Relaxed structures: IrF3

In IrF3, every Ir atom was replaced by Al, Ga or In. Each began in the structure of IrF3, and the atoms and the lattice relaxed within its symmetry.

IrF3 (R-3c), relaxed in PBEsol (Quantum ESPRESSO):
{"group": "R-3c", "cell": {"a": 4.939, "c": 13.737}, "sites": [["F", "18e", 0, 0.3325, 0.25], ["Ir", "6b", 0, 0, 0]]}

InF3 (R-3c), held on the lattice of IrF3, relaxed in PBEsol (Quantum ESPRESSO):
{"group": "R-3c", "cell": {"a": 4.939, "c": 13.737}, "sites": [["F", "18e", 0, 0.3149, 0.25], ["In", "6b", 0, 0, 0]]}
